Crystal record: CaAuCdGe2 (I-4m2)

CaAuCdGe2 was modelled from BaAuAgGe2 (I-4m2) by replacing Ag by Cd, then replacing Ba by Ca.

VASP relaxed the cell in r2SCAN, with PBE PAW potentials (Ca_sv, Ge_d, Cd, Au), a 520 eV cutoff, Gaussian smearing of 0.1 eV. That geometry also served for RPA@r2SCAN (VASP). A copy was also relaxed with PBEsol (VASP) and the machine-learned potential MACE-MPA-0.

Computing times, on virtual CPUs of a shared Intel Xeon server
Method | k-points | One run
r2SCAN (VASP) | 9×9×9 | not given
r2SCAN (GPAW) | 9×9×9 | 3.8 min on 4 CPUs
PBEsol (VASP) | 9×9×9 | not given
TM (VASP) | 9×9×9 | not given
RPA@r2SCAN (VASP) | n/a | not given
MACE-MPA-0 | n/a | under 1 s on 1 CPU
One run is the wall time to compute the 5-atom cell from scratch, at fixed geometry with those k-points, plus any analysis of its bands, orbitals and charges, which differs between methods. The RPA's time for a cell covers about twenty starts of its program, on the primitive cell and several k-meshes, which count as one run.

The RPA's numerical error is about 5 meV per atom in a crystal with a clear gap and 15 in one without, or at times three times that, so it doesn't resolve smaller differences. The density of states is a broadened average over interpolated bands, and can be 20% or more from the value at the Fermi level itself.

Tetragonal, I-4m2 (No. 119), with a = 4.356 Å, c = 11.227 Å
Ge 4e (0, 0, 0.3920)
Cd 2c (0, 1/2, 1/4)
Ca 2a (0, 0, 0)
Au 2d (1/2, 0, 1/4)

Formation energy (eV/atom): r2SCAN gives −0.397, PBEsol gives −0.391, RPA@r2SCAN gives −0.311, MACE-MPA-0 gives −0.357
Volume per atom (Å³): r2SCAN gives 21.30, PBEsol gives 20.85, MACE-MPA-0 gives 21.67
Bulk modulus (GPa): MACE-MPA-0 gives 63
Density of states at E_F (states/eV per atom): r2SCAN gives 0.20, PBEsol gives 0.21

It has no band gap in r2SCAN.

At 0 K, MACE-MPA-0 finds a vibration that is very soft or unstable.